Relaxed structures: Pb3O4

In Pb3O4, one Pb atom in 12 (3-fold site) was replaced by Ti or Cu. All runs used one cell of 28 atoms, in which the atoms and the lattice relaxed.

Ti substituting for Pb (3-fold site) in Pb3O4 (P42/mbc), 1 in 12, relaxed in HSE06:
28
Lattice="-0.02 0.0956 6.7373 9.8729 -0.0683 -0.0296 -0.064 7.9154 0.1075" pbc="T T T"
Pb 2.906 6.342 0.091
O 8.889 7.057 0.081
O 3.239 2.203 1.46
O 8.163 1.381 1.633
Pb 0.017 0.205 1.691
Pb 4.984 4.109 1.65
O 6.995 5.195 1.798
O 1.724 6.92 1.945
Pb 3.113 0.893 3.318
O 0.872 1.382 3.342
O 5.833 2.843 3.281
Pb 8.133 2.95 3.261
Pb 6.763 6.765 3.364
O 9.018 6.888 3.463
Pb 1.628 5.266 3.656
O 3.879 5.242 4.029
Pb 9.82 0.239 4.992
O 8.078 1.419 4.973
Pb 5.088 3.856 4.964
O 6.714 5.313 5.069
O 1.617 6.997 5.1
O 3.407 2.439 5.257
Pb 6.744 0.914 6.705
O 0.889 1.462 6.686
Ti 2.308 2.676 6.722
O 6.054 3.107 6.662
O 1.934 4.422 6.723
Pb 8.202 4.885 6.727

Ti substituting for Pb (3-fold site) in Pb3O4 (P42/mbc), 1 in 12, relaxed in PBEsol:
28
Lattice="0.0031 0.0846 6.7769 9.9038 -0.0492 0.0039 -0.0506 7.5671 0.0998" pbc="T T T"
Pb 6.777 0.625 0.031
O 8.932 6.696 0.097
O 3.175 2.287 1.493
Pb 0.024 0.167 1.713
O 8.145 1.311 1.691
Pb 4.969 4.018 1.716
O 7.104 4.925 1.881
O 1.803 6.608 1.963
Pb 3.1 0.779 3.32
O 5.831 2.653 3.288
Pb 8.13 2.95 3.285
O 0.858 1.43 3.351
Pb 6.839 6.574 3.429
O 9.11 6.489 3.537
Pb 1.694 4.9 3.848
O 3.965 5.014 3.997
Pb 9.848 0.273 5.048
O 8.005 1.325 5.022
Pb 5.143 3.625 5.036
O 6.77 5.098 5.148
O 1.768 6.835 5.063
O 3.47 2.191 5.336
O 1.983 4.352 6.464
O 0.859 1.469 6.741
Ti 2.33 2.598 6.731
O 6.107 2.93 6.783
Pb 8.239 4.499 6.775
Pb 3.008 6.314 6.855

Ti substituting for Pb (3-fold site) in Pb3O4 (P42/mbc), 1 in 12, relaxed in r2SCAN:
28
Lattice="-0.0063 0.0842 6.7635 9.8759 -0.0494 -0.0098 -0.0499 7.7333 0.0971" pbc="T T T"
O 8.896 6.873 0.087
O 3.243 2.201 1.472
Pb 0.014 0.188 1.703
O 8.129 1.359 1.661
Pb 4.967 4.061 1.681
O 7.054 5.047 1.839
O 1.77 6.749 1.956
Pb 3.122 0.812 3.326
O 0.875 1.403 3.347
O 5.825 2.749 3.285
Pb 8.125 2.97 3.273
Pb 6.787 6.665 3.39
O 9.05 6.682 3.495
Pb 1.657 5.077 3.704
O 3.917 5.158 4.037
Pb 9.813 0.264 5.026
O 8.022 1.387 5.011
Pb 5.111 3.749 5.005
O 6.757 5.198 5.106
O 1.68 6.885 5.074
O 3.43 2.32 5.284
O 0.875 1.458 6.722
Ti 2.329 2.628 6.741
O 6.078 3.021 6.733
O 1.985 4.389 6.658
Pb 6.731 0.811 6.765
Pb 8.242 4.68 6.756
Pb 2.963 6.388 6.828

Cu substituting for Pb (3-fold site) in Pb3O4 (P42/mbc), 1 in 12, spin-polarized, relaxed in HSE06:
28
Lattice="0 0 6.7023 9.3015 -0.1179 0 -0.1122 8.2055 0" pbc="T T T"
Pb 6.297 0.906 0
O 1.186 1.02 0
Cu 2.339 2.616 0
O 5.653 3.167 0
O 3.266 4.679 0
Pb 7.562 5.026 0
Pb 2.879 7.011 0
O 8.112 7.316 0
O 6.116 5.467 1.646
Pb 0.034 0.102 1.674
O 7.679 1.336 1.689
Pb 4.541 4.039 1.7
O 1.462 6.826 1.677
O 2.922 2.66 1.786
Pb 3.122 1.137 3.351
O 0.839 1.208 3.351
Pb 7.723 2.812 3.351
O 5.413 2.881 3.351
O 3.713 5.23 3.351
Pb 1.389 5.321 3.351
Pb 6.091 6.938 3.351
O 8.37 7.007 3.351
O 2.922 2.66 4.916
Pb 0.034 0.102 5.029
O 7.679 1.336 5.013
Pb 4.541 4.039 5.002
O 1.462 6.826 5.025
O 6.116 5.467 5.056

Cu substituting for Pb (3-fold site) in Pb3O4 (P42/mbc), 1 in 12, spin-polarized, relaxed in PBEsol:
28
Lattice="0 0 6.8064 9.6721 -0.1098 0 -0.1195 7.3629 0" pbc="T T T"
Pb 6.604 0.451 0
O 1.161 1.075 0
Cu 2.426 2.557 0
O 5.781 2.686 0
Pb 7.825 4.152 0
O 3.46 4.302 0
O 8.548 6.422 0
Pb 2.916 6.614 0
Pb 0.027 0.109 1.715
O 7.89 1.184 1.718
Pb 4.737 3.624 1.734
O 6.472 4.88 1.679
O 2.927 2.456 1.828
O 1.623 6.177 1.756
Pb 3.075 0.818 3.403
O 0.794 1.286 3.403
O 5.565 2.413 3.403
Pb 7.868 2.715 3.403
Pb 1.631 4.514 3.403
O 3.947 4.863 3.403
O 8.752 6.149 3.403
Pb 6.479 6.415 3.403
O 2.927 2.456 4.979
Pb 0.027 0.109 5.091
O 7.89 1.184 5.089
Pb 4.737 3.624 5.072
O 6.472 4.88 5.128
O 1.623 6.177 5.05

Cu substituting for Pb (3-fold site) in Pb3O4 (P42/mbc), 1 in 12, spin-polarized, relaxed in r2SCAN:
28
Lattice="0 0 6.7548 9.5145 -0.1079 0 -0.1113 7.779 0" pbc="T T T"
Pb 6.469 0.694 0
O 1.204 1.033 0
Cu 2.396 2.594 0
O 5.752 2.945 0
O 3.35 4.461 0
Pb 7.731 4.604 0
Pb 2.897 6.797 0
O 8.343 6.884 0
Pb 0.032 0.107 1.695
O 7.815 1.281 1.702
Pb 4.658 3.837 1.717
O 6.311 5.194 1.658
O 1.525 6.46 1.705
O 2.948 2.544 1.811
Pb 3.115 0.977 3.377
O 0.827 1.248 3.377
O 5.51 2.643 3.377
Pb 7.819 2.778 3.377
Pb 1.516 4.898 3.377
O 3.841 5.058 3.377
O 8.585 6.575 3.377
Pb 6.308 6.691 3.377
O 2.948 2.544 4.944
Pb 4.658 3.837 5.038
O 1.525 6.46 5.05
Pb 0.032 0.107 5.06
O 7.815 1.281 5.053
O 6.311 5.194 5.097
